Orthorhombic FeCo4Pt6Zn from first principles

This crystal was modelled from FeCo4Pt6Ni (Pmm2; itself made from CoPt by substitution) by replacing Ni by Zn.

Our DFT code relaxed the cell in PBEsol, with our DFT code's soft PAW datasets, plane waves to 420 eV, Gaussian smearing of 0.1 eV. That geometry also served for the hybrid HSEsol (our DFT code). A copy was also relaxed with the machine-learned potential SevenNet-l3i5.

Computing times, on virtual CPUs of a shared AMD EPYC server
Method | k-points | One run
PBEsol (our DFT code) | 11×6×3 | 3 min on 1 CPU
r2SCAN (VASP) | 11×6×3 | not given
HSEsol (our DFT code) | 10×6×3 | 2.2 min on 16 CPUs
HSE06 (our DFT code) | 10×6×3 | 2.7 min on 16 CPUs
SevenNet-l3i5 | n/a | under 1 s on 1 CPU
PBEsol+DMFT (w2dynamics) | 14×6×4 | not given
One run is the wall time to compute the 12-atom cell from scratch, at fixed geometry with those k-points, plus any analysis of its bands, orbitals and charges, which differs between methods. DMFT's k-points and times are for primitive cells, which can have fewer atoms, and one run covers its bands and all the iterations of its loop.

HSEsol tends to make a metal's bands too wide and its moments too large, so a GGA is often nearer to measurement. HSEsol is HSE06's screened hybrid on PBEsol in place of PBE. The density of states is a broadened average over interpolated bands, and can be 20% or more from the value at the Fermi level itself. Bulk FeCo4Pt6Zn was computed with parallel spins. At its relaxed geometry under PBEsol, the lower of two antiparallel starts ends within 15 meV per magnetic atom, so the true order is left open.

data_FeCo4Pt6Zn
_symmetry_space_group_name_H-M 'Pmm2'
_symmetry_Int_Tables_number 25
_cell_length_a 2.689
_cell_length_b 5.388
_cell_length_c 10.95
_cell_angle_alpha 90
_cell_angle_beta 90
_cell_angle_gamma 90
loop_
_atom_site_label
_atom_site_fract_x
_atom_site_fract_y
_atom_site_fract_z
Fe1 0 0.5 0.0002
Co1 0 0 0.9992
Co2 0 0 0.3345
Co3 0 0 0.6661
Co4 0 0.5 0.6663
Zn1 0 0.5 0.3335
Pt1 0.5 0.2458 0.1644
Pt2 0.5 0.247 0.5033
Pt3 0.5 0.249 0.8325

Property | Method and value
Formation energy (eV/atom) | PBEsol gives −0.152, SevenNet-l3i5 gives −0.169
Spin moment per atom (μB) | PBEsol gives 1.03, HSEsol gives 1.16
Volume per atom (Å³) | PBEsol gives 13.22, SevenNet-l3i5 gives 13.64
Density of states within 0.4 eV of E_F (states/eV per atom) | PBEsol gives 1.04, HSEsol gives 0.33

It has no band gap in PBEsol, and the states at the Fermi level are mainly Co d and Pt d. It has none in HSEsol either. Dynamical mean-field theory (PBEsol+DMFT in w2dynamics; U = 7.3 eV and J = 0.88 eV on Co d; U = 6.6 eV and J = 0.82 eV on Fe d) describes the paramagnet at 600 K. Such results depend on U and J. The paramagnet is a metal whose carriers scatter off the localised d electrons of Fe, so no mass enhancement is given. It has unscreened d moments of up to 2.6 μB.

At 0 K, SevenNet-l3i5 finds it unstable, with imaginary vibration at the zone centre (down to 39i cm⁻¹).